Computed properties of In3GaN2As2 (R3m)

In3GaN2As2 was built from In3GaP2As2 (R3m; itself made from InAs by substitution) by replacing P by N.

How was it computed?
The geometry is from PBE (VASP, 520 eV cutoff) under symmetry constraints. Values from the machine-learned potential SevenNet-l3i5 follow a separate relaxation.

Computing times, on virtual CPUs of a shared server
Method | k-points | One run
PBE (VASP) | 8×8×8 | 5.9 min on 16 CPUs
r2SCAN (VASP) | 8×8×8 | 35 min on 16 CPUs
SevenNet-l3i5 | n/a | under 1 s on 1 CPU
One run is the wall time to compute the 16-atom cell from scratch, at fixed geometry with those k-points, plus any analysis of its bands, orbitals and charges, which differs between methods.

A machine-learned potential finds that this structure, once disturbed, distorts and gains at least 16 meV per atom. The density of states is a broadened average over interpolated bands, and can be 20% or more from the value at the Fermi level itself.

Where are the atoms?
Trigonal, R3m (No. 160, hexagonal axes), with a = 3.862 Å, c = 78.040 Å
N 3a (0, 0, 0.8668), 3a (0, 0, 0.4973), 3a (0, 0, 0.1326), 3a (0, 0, 0.3798)
Ga 3a (0, 0, 0.2756), 3a (0, 0, 0.1577)
As 3a (0, 0, 0.0043), 3a (0, 0, 0.6209), 3a (0, 0, 0.2442), 3a (0, 0, 0.7575)
In 3a (0, 0, 0.6549), 3a (0, 0, 0.8944), 3a (0, 0, 0.5252), 3a (0, 0, 0.7920), 3a (0, 0, 0.4077), 3a (0, 0, 0.0390)

What does the calculation predict?
Method | Formation energy (eV/atom) | Volume per atom (Å³) | Bulk modulus (GPa) | Density of states within 0.4 eV of E_F (states/eV per atom)
PBE | 0.110 | 21.01 | n/a | 0.14
SevenNet-l3i5 | 0.074 | 20.63 | 74 | n/a

It has no band gap in PBE.

What is known of its stability?
At 0 K, SevenNet-l3i5 finds it unstable, with imaginary vibration in a supercell of 64 atoms (down to 42i cm⁻¹). In PBE it is unstable against its elements.